Computed properties of ZrTiC2 (C2/m)

The starting structure is that of ZrC (Fm-3m), with 1/2 of the Zr replaced by Ti in one ordered arrangement.

We optimised the atoms and lattice with plane-wave PBEsol in VASP, keeping the symmetry. For comparison we relaxed it with the machine-learned potential PET-OMAD-S and r2SCAN+rVV10 (VASP).

Computing times, on virtual CPUs of a shared server
Method | k-points | One run
PBEsol (VASP) | 13×13×8 | 2.3 min on 8 CPUs
r2SCAN+rVV10 (VASP) | 13×13×8 | 4.6 min on 16 CPUs
PET-OMAD-S | n/a | under 1 s on 1 CPU
One run is the wall time to compute the 8-atom cell from scratch, at fixed geometry with those k-points, plus any analysis of its bands, orbitals and charges, which differs between methods.

The density of states is a broadened average over interpolated bands, and can be 20% or more from the value at the Fermi level itself. The formation energy's elemental references include diamond-cubic C.

Method | Formation energy (eV/atom) | Volume per atom (Å³) | Bulk modulus (GPa) | Density of states at E_F (states/eV per atom)
PBEsol | −0.850 | 11.38 | n/a | 0.15
PET-OMAD-S | −0.861 | 11.36 | 227 | n/a
r2SCAN+rVV10 | n/a | 11.64 | n/a | 0.13

It has no band gap in PBEsol, and the states at the Fermi level are mainly C p and Ti d.

At 0 K, PET-OMAD-S finds no imaginary vibration in a supercell of 64 atoms. In PBEsol another structure, of space group R-3m, lies 16 meV/atom lower.

The crystal is monoclinic (C2/m). Its primitive cell in extended XYZ format, in Å:
8
Lattice="5.2732 -1.5929 0.0079 5.2732 1.5929 0.0079 -0.9506 0 5.4198" pbc="T T T"
C 0 0 0
C 7.619 0 1.455
C 4.798 0 2.718
C 1.977 0 3.981
Ti 8.64 0 3.388
Ti 0.956 0 2.048
Zr 5.77 0 4.734
Zr 3.826 0 0.702